Relaxed structures: Ru11Rh3

The amount of Au in Ru11Rh3 was varied, by putting it in place of one Ru atom (site 5 of 11) in cells of 42 and 14 atoms. In each cell the atoms and the lattice relaxed.

Ru11Rh3 (P3m1), relaxed in PBEsol (our DFT code):
{"group": "P3m1", "cell": {"a": 2.691, "c": 29.836}, "sites": [["Rh", "1b", "1/3", "2/3", 0.4635], ["Rh", "1b", "1/3", "2/3", 0.6061], ["Rh", "1c", "2/3", "1/3", 0.6803], ["Ru", "1b", "1/3", "2/3", 0.036], ["Ru", "1b", "1/3", "2/3", 0.1782], ["Ru", "1b", "1/3", "2/3", 0.3206], ["Ru", "1b", "1/3", "2/3", 0.7522], ["Ru", "1b", "1/3", "2/3", 0.8935], ["Ru", "1c", "2/3", "1/3", 0.107], ["Ru", "1c", "2/3", "1/3", 0.2494], ["Ru", "1c", "2/3", "1/3", 0.3908], ["Ru", "1c", "2/3", "1/3", 0.5352], ["Ru", "1c", "2/3", "1/3", 0.8224], ["Ru", "1c", "2/3", "1/3", 0.9648]]}

Ru11Rh3 (P3m1), relaxed in HSE03 (our DFT code):
{"group": "P3m1", "cell": {"a": 2.684, "c": 29.82}, "sites": [["Rh", "1b", "1/3", "2/3", 0.4633], ["Rh", "1b", "1/3", "2/3", 0.6056], ["Rh", "1c", "2/3", "1/3", 0.681], ["Ru", "1b", "1/3", "2/3", 0.036], ["Ru", "1b", "1/3", "2/3", 0.1781], ["Ru", "1b", "1/3", "2/3", 0.3205], ["Ru", "1b", "1/3", "2/3", 0.7525], ["Ru", "1b", "1/3", "2/3", 0.8934], ["Ru", "1c", "2/3", "1/3", 0.107], ["Ru", "1c", "2/3", "1/3", 0.2495], ["Ru", "1c", "2/3", "1/3", 0.3905], ["Ru", "1c", "2/3", "1/3", 0.535], ["Ru", "1c", "2/3", "1/3", 0.8225], ["Ru", "1c", "2/3", "1/3", 0.9651]]}

Ru11Rh3 (P3m1), relaxed in HSE06 (our DFT code):
{"group": "P3m1", "cell": {"a": 2.682, "c": 29.783}, "sites": [["Rh", "1b", "1/3", "2/3", 0.4633], ["Rh", "1b", "1/3", "2/3", 0.6056], ["Rh", "1c", "2/3", "1/3", 0.681], ["Ru", "1b", "1/3", "2/3", 0.036], ["Ru", "1b", "1/3", "2/3", 0.1781], ["Ru", "1b", "1/3", "2/3", 0.3205], ["Ru", "1b", "1/3", "2/3", 0.7525], ["Ru", "1b", "1/3", "2/3", 0.8934], ["Ru", "1c", "2/3", "1/3", 0.107], ["Ru", "1c", "2/3", "1/3", 0.2496], ["Ru", "1c", "2/3", "1/3", 0.3906], ["Ru", "1c", "2/3", "1/3", 0.535], ["Ru", "1c", "2/3", "1/3", 0.8224], ["Ru", "1c", "2/3", "1/3", 0.9651]]}

Ru11Rh3 (P3m1), relaxed in rev-vdW-DF2 (CP2K):
{"group": "P3m1", "cell": {"a": 2.721, "c": 30.163}, "sites": [["Rh", "1b", "1/3", "2/3", 0.4634], ["Rh", "1b", "1/3", "2/3", 0.6061], ["Rh", "1c", "2/3", "1/3", 0.6804], ["Ru", "1b", "1/3", "2/3", 0.036], ["Ru", "1b", "1/3", "2/3", 0.1781], ["Ru", "1b", "1/3", "2/3", 0.3205], ["Ru", "1b", "1/3", "2/3", 0.7524], ["Ru", "1b", "1/3", "2/3", 0.8936], ["Ru", "1c", "2/3", "1/3", 0.1069], ["Ru", "1c", "2/3", "1/3", 0.2493], ["Ru", "1c", "2/3", "1/3", 0.3907], ["Ru", "1c", "2/3", "1/3", 0.5352], ["Ru", "1c", "2/3", "1/3", 0.8225], ["Ru", "1c", "2/3", "1/3", 0.9649]]}

Au substituting for Ru (site 5 of 11) in Ru11Rh3 (P3m1), 3.03% Au, relaxed in r2SCAN (our DFT code):
{"group": "P31m", "cell": {"a": 4.687, "c": 30.072}, "sites": [["Au", "1a", 0, 0, 0.3203], ["Rh", "1a", 0, 0, 0.4646], ["Rh", "1a", 0, 0, 0.6067], ["Rh", "2b", "1/3", "2/3", 0.4651], ["Rh", "2b", "1/3", "2/3", 0.6067], ["Rh", "3c", 0, 0.3334, 0.681], ["Ru", "1a", 0, 0, 0.0351], ["Ru", "1a", 0, 0, 0.1772], ["Ru", "1a", 0, 0, 0.7525], ["Ru", "1a", 0, 0, 0.8933], ["Ru", "2b", "1/3", "2/3", 0.0348], ["Ru", "2b", "1/3", "2/3", 0.1766], ["Ru", "2b", "1/3", "2/3", 0.321], ["Ru", "2b", "1/3", "2/3", 0.7525], ["Ru", "2b", "1/3", "2/3", 0.8932], ["Ru", "3c", 0, 0.3334, 0.8223], ["Ru", "3c", 0, 0.3335, 0.5363], ["Ru", "3c", 0, 0.3335, 0.9643], ["Ru", "3c", 0, 0.3339, 0.106], ["Ru", "3c", 0, 0.3381, 0.3939], ["Ru", "3c", 0, 0.3383, 0.2465]]}

Au substituting for Ru (site 5 of 11) in Ru11Rh3 (P3m1), 3.03% Au, relaxed in PBEsol (our DFT code):
{"group": "P31m", "cell": {"a": 4.665, "c": 29.953}, "sites": [["Au", "1a", 0, 0, 0.6795], ["Rh", "1a", 0, 0, 0.3932], ["Rh", "1a", 0, 0, 0.5353], ["Rh", "2b", "1/3", "2/3", 0.3933], ["Rh", "2b", "1/3", "2/3", 0.5349], ["Rh", "3c", 0, 0.6666, 0.3192], ["Ru", "1a", 0, 0, 0.1068], ["Ru", "1a", 0, 0, 0.2478], ["Ru", "1a", 0, 0, 0.8227], ["Ru", "1a", 0, 0, 0.9649], ["Ru", "2b", "1/3", "2/3", 0.1069], ["Ru", "2b", "1/3", "2/3", 0.2478], ["Ru", "2b", "1/3", "2/3", 0.679], ["Ru", "2b", "1/3", "2/3", 0.8233], ["Ru", "2b", "1/3", "2/3", 0.9652], ["Ru", "3c", 0, 0.6619, 0.7532], ["Ru", "3c", 0, 0.6623, 0.6061], ["Ru", "3c", 0, 0.6662, 0.894], ["Ru", "3c", 0, 0.6665, 0.4637], ["Ru", "3c", 0, 0.6665, 0.0357], ["Ru", "3c", 0, 0.6667, 0.1778]]}

Au substituting for Ru (site 5 of 11) in Ru11Rh3 (P3m1), 3.03% Au, relaxed in HSE06 (our DFT code):
{"group": "P31m", "cell": {"a": 4.656, "c": 29.848}, "sites": [["Au", "1a", 0, 0, 0.6798], ["Rh", "1a", 0, 0, 0.3937], ["Rh", "1a", 0, 0, 0.5356], ["Rh", "2b", "1/3", "2/3", 0.3937], ["Rh", "2b", "1/3", "2/3", 0.535], ["Rh", "3c", 0, 0.6666, 0.3186], ["Ru", "1a", 0, 0, 0.1067], ["Ru", "1a", 0, 0, 0.2471], ["Ru", "1a", 0, 0, 0.8228], ["Ru", "1a", 0, 0, 0.9649], ["Ru", "2b", "1/3", "2/3", 0.1068], ["Ru", "2b", "1/3", "2/3", 0.2471], ["Ru", "2b", "1/3", "2/3", 0.679], ["Ru", "2b", "1/3", "2/3", 0.8235], ["Ru", "2b", "1/3", "2/3", 0.9653], ["Ru", "3c", 0, 0.661, 0.7538], ["Ru", "3c", 0, 0.6624, 0.606], ["Ru", "3c", 0, 0.6656, 0.8941], ["Ru", "3c", 0, 0.6662, 0.4639], ["Ru", "3c", 0, 0.6664, 0.1776], ["Ru", "3c", 0, 0.6665, 0.0355]]}

Au substituting for Ru (site 5 of 11) in Ru11Rh3 (P3m1), 9.09% Au, relaxed in r2SCAN (our DFT code):
14
Lattice="2.715 0 0 -1.3575 2.3513 0 0 0 30.3507" pbc="T T T"
Ru 0 1.568 0.982
Ru 1.358 0.784 3.114
Ru 0 1.568 5.247
Ru 1.358 0.784 7.292
Au 0 1.568 9.727
Ru 1.358 0.784 12.146
Rh 0 1.568 14.236
Ru 1.358 0.784 16.385
Rh 0 1.568 18.485
Rh 1.358 0.784 20.716
Ru 0 1.568 22.867
Ru 1.358 0.784 24.957
Ru 0 1.568 27.087
Ru 1.358 0.784 29.211

Au substituting for Ru (site 5 of 11) in Ru11Rh3 (P3m1), 9.09% Au, relaxed in PBEsol (our DFT code):
14
Lattice="2.702 0 0 -1.351 2.34 0 0 0 30.1953" pbc="T T T"
Ru 0 1.56 0.985
Ru 1.351 0.78 3.11
Ru 0 1.56 5.235
Ru 1.351 0.78 7.278
Au 0 1.56 9.679
Ru 1.351 0.78 12.066
Rh 0 1.56 14.152
Ru 1.351 0.78 16.291
Rh 0 1.56 18.386
Rh 1.351 0.78 20.6
Ru 0 1.56 22.741
Ru 1.351 0.78 24.827
Ru 0 1.56 26.95
Ru 1.351 0.78 29.067

Au substituting for Ru (site 5 of 11) in Ru11Rh3 (P3m1), 9.09% Au, relaxed in HSE03 (our DFT code):
14
Lattice="2.697 0 0 -1.3485 2.3356 0 0 0 30.2426" pbc="T T T"
Ru 0 1.557 0.967
Ru 1.348 0.779 3.102
Ru 0 1.557 5.22
Ru 1.348 0.779 7.247
Au 0 1.557 9.685
Ru 1.348 0.779 12.112
Rh 0 1.557 14.179
Ru 1.348 0.779 16.332
Rh 0 1.557 18.42
Rh 1.348 0.779 20.664
Ru 0 1.557 22.795
Ru 1.348 0.779 24.872
Ru 0 1.557 26.985
Ru 1.348 0.779 29.116

Au substituting for Ru (site 5 of 11) in Ru11Rh3 (P3m1), 9.09% Au, relaxed in HSE06 (our DFT code):
14
Lattice="2.6945 0 0 -1.3473 2.3335 0 0 0 30.2131" pbc="T T T"
Ru 0 1.556 0.964
Ru 1.347 0.778 3.099
Ru 0 1.556 5.215
Ru 1.347 0.778 7.237
Au 0 1.556 9.676
Ru 1.347 0.778 12.102
Rh 0 1.556 14.164
Ru 1.347 0.778 16.319
Rh 0 1.556 18.401
Rh 1.347 0.778 20.646
Ru 0 1.556 22.775
Ru 1.347 0.778 24.848
Ru 0 1.556 26.957
Ru 1.347 0.778 29.089

Au substituting for Ru (site 5 of 11) in Ru11Rh3 (P3m1), 9.09% Au, relaxed in rev-vdW-DF2 (CP2K):
14
Lattice="2.7322 0 0 -1.3661 2.3662 0 0 0 30.5179" pbc="T T T"
Ru 0 1.577 0.998
Ru 1.366 0.789 3.145
Ru 0 1.577 5.292
Ru 1.366 0.789 7.358
Au 0 1.577 9.78
Ru 1.366 0.789 12.186
Rh 0 1.577 14.297
Ru 1.366 0.789 16.459
Rh 0 1.577 18.582
Rh 1.366 0.789 20.821
Ru 0 1.577 22.988
Ru 1.366 0.789 25.097
Ru 0 1.577 27.241
Ru 1.366 0.789 29.38
